Crystal record: TiCoPtCu (Pmmm)

TiCoPtCu was modelled from TiCoPtAl (Pmmm; itself made from TiAl3 by substitution) by replacing Al by Cu.

How was it computed?
The geometry is from PBEsol (Quantum ESPRESSO, 45 Ry cutoff) under symmetry constraints. Values from the machine-learned potential MACE-MPA-0 and PBE (VASP) follow a separate relaxation.

Computing times, on virtual CPUs of a shared server
Method | k-points | One run
PBEsol (Quantum ESPRESSO) | 10×9×9 | 94 s on 6 CPUs
PBE (VASP) | 10×9×9 | not given
MACE-MPA-0 | n/a | under 1 s on 1 CPU
One run is the wall time to compute the 4-atom cell from scratch, at fixed geometry with those k-points, plus any analysis of its bands, orbitals and charges, which differs between methods.

The density of states is a broadened average over interpolated bands, and can be 20% or more from the value at the Fermi level itself. The orbitals' densities at the program's own Fermi level add up to more than the PBEsol density of states. Two such values in three are over 10% too low, and some by half. The properties listed below are for a state with no moment on Co. The Fermi velocity is from interpolated bands, which at times puts it 10 to 20% too low.

Where are the atoms?
The crystal is orthorhombic (Pmmm). Its primitive cell in POSCAR format:
TiCoPtCu
1.0
3.5115 0 0
0 3.7082 0
0 0 3.8899
Cu Ti Co Pt
1 1 1 1
Direct
0 0.5 0.5
0 0 0
0.5 0.5 0
0.5 0 0.5

What does the calculation predict?
Property | PBEsol | MACE-MPA-0 | PBE
Formation energy (eV/atom) | −0.492 | −0.466 | n/a
Volume per atom (Å³) | 12.66 | 13.27 | 13.23
Bulk modulus (GPa) | n/a | 201 | n/a
Density of states at E_F (states/eV per atom) | 0.23 | n/a | 0.24
Highest phonon at Γ (cm⁻¹) | n/a | 265 | n/a
Mean Fermi velocity (10⁵ m/s) | 3.5 | n/a | 3.3

It has no band gap in PBEsol.

What is known of its stability?
At 0 K, local-orbital PBE in the program CP2K finds no imaginary vibration at the zone centre.